Relaxed structures: MnFe2Si

Films of MnFe2Si with (110) faces were cut to different thicknesses. Each has the bulk's composition, and bare surfaces. The in-plane lattice was held at the bulk's, and all atoms relaxed.

MnFe2Si (Fm-3m), spin-polarized, relaxed in LDA (Quantum ESPRESSO):
{"group": "Fm-3m", "cell": {"a": 5.469}, "sites": [["Fe", "8c", 0.25, 0.25, 0.25], ["Mn", "4a", 0, 0, 0], ["Si", "4b", 0, 0, 0.5]]}

The (110) surface of MnFe2Si (Fm-3m), 5.8 Å film, spin-polarized, relaxed in LDA (Quantum ESPRESSO):
12
Lattice="3.8673 0 0 0 5.4693 0 0 0 16.8735" pbc="T T F"
Si 1.934 0 6.464
Mn 1.934 2.735 6.478
Fe 0 1.356 6.608
Fe 0 4.113 6.608
Mn 0 0 8.437
Fe 1.934 1.4 8.437
Si 0 2.735 8.437
Fe 1.934 4.069 8.437
Fe 0 1.356 10.265
Fe 0 4.113 10.265
Si 1.934 0 10.41
Mn 1.934 2.735 10.395

The (110) surface of MnFe2Si (Fm-3m), 7.7 Å film, spin-polarized, relaxed in LDA (Quantum ESPRESSO):
16
Lattice="3.8673 0 0 0 5.4693 0 0 0 18.8102" pbc="T T F"
Si 1.934 0 6.45
Mn 1.934 2.735 6.465
Fe 0 1.365 6.618
Fe 0 4.104 6.618
Mn 0 0 8.415
Fe 1.934 1.385 8.437
Fe 1.934 4.085 8.437
Si 0 2.735 8.469
Si 1.934 0 10.342
Fe 0 1.35 10.374
Mn 1.934 2.735 10.396
Fe 0 4.119 10.374
Fe 1.934 1.37 12.192
Fe 1.934 4.1 12.192
Mn 0 0 12.345
Si 0 2.735 12.36
